Crystal record: SrNb2Si2C (P4/mmm)

This crystal was derived from SrMo2Si2C (P4/mmm) by replacing Mo by Nb.

Our DFT code relaxed the cell in r2SCAN, with our DFT code's soft PAW datasets, plane waves to 500 eV, Gaussian smearing of 0.1 eV. A copy was also relaxed with the hybrid HSE06 (our DFT code).

Computing times, on virtual CPUs of a shared AMD EPYC server
Method | k-points | One run
r2SCAN (our DFT code) | 8×8×6 | 39 s on 1 CPU
LAK (VASP) | 8×8×6 | not given
HSE06 (our DFT code) | 7×7×5 | 49 s on 2 CPUs
PBEsol+DMFT (w2dynamics) | 10×10×8 | not given
One run is the wall time to compute the 6-atom cell from scratch, at fixed geometry with those k-points, plus any analysis of its bands, orbitals and charges, which differs between methods. DMFT's k-points and times are for primitive cells, which can have fewer atoms, and one run covers its bands and all the iterations of its loop.

The formation energy's elemental references include diamond-cubic C. The plasma energy is the unscreened one, from the bands' slopes on the Fermi surface, which was sampled on a fine grid of its own, and not on the k-mesh. It is not the plasmon's energy, which is shifted by transitions between bands. Among metals that have been measured, Drude fits to optical data mostly come within 10% of such values for simple and noble metals. They are up to about 40% lower for transition metals and their compounds, and lower still for strongly correlated ones. The mean over directions is a root mean square. The product ρλ of resistivity and mean free path follows from the Fermi surface alone, which was sampled on a fine grid of its own, and not on the k-mesh. It assumes one mean free path λ for all electrons, and gives neither ρ nor λ by itself. The smaller it is, the less resistivity a thin film's or wire's surfaces add. As a guide to real films it is rough: among metals that have been measured, fits to resistivity against thickness match it for some, and are larger for most, at times tenfold. The mean over directions is a harmonic one, and can be far from the value in any one direction: here the values in the basal plane and along c differ by a factor of up to 2.4. HSE06 tends to make a metal's bands too wide and its moments too large, so a GGA is often nearer to measurement.

Method | Formation energy (eV/atom) | Volume per atom (Å³) | Drude plasma energy (mean over directions), in eV | Resistivity times mean free path, ρλ (mean over directions), in 10⁻¹⁶ Ω m²
r2SCAN | −0.499 | 18.05 | 2.87 | 24.9
HSE06 | −0.468 | 17.82 | n/a | n/a

It has no band gap in r2SCAN, and the states at the Fermi level are mainly Nb d. It has none in HSE06 either. Dynamical mean-field theory (PBEsol+DMFT in w2dynamics; U = 3 eV and J = 0.48 eV on Nb d) describes the paramagnet at 600 K. Such results depend on U and J. The paramagnet is a Fermi liquid. It has a mass enhancement of 1.1 and no large unscreened d moment.

At 0 K, PBEsol in our DFT code finds an imaginary vibration in a supercell of 648 atoms, which may only come from too few k-points, though PBEsol in the program VASP finds no imaginary vibration at the zone centre.

The crystal is tetragonal (P4/mmm). Its primitive cell in fractional coordinates:
a, b, c = 4.3, 4.3, 5.857 Å; α, β, γ = 90°, 90°, 90°
C 0 0 0.5
Si 0.5 0.5 0.21
Si 0.5 0.5 0.79
Sr 0 0 0
Nb 0 0.5 0.5
Nb 0.5 0 0.5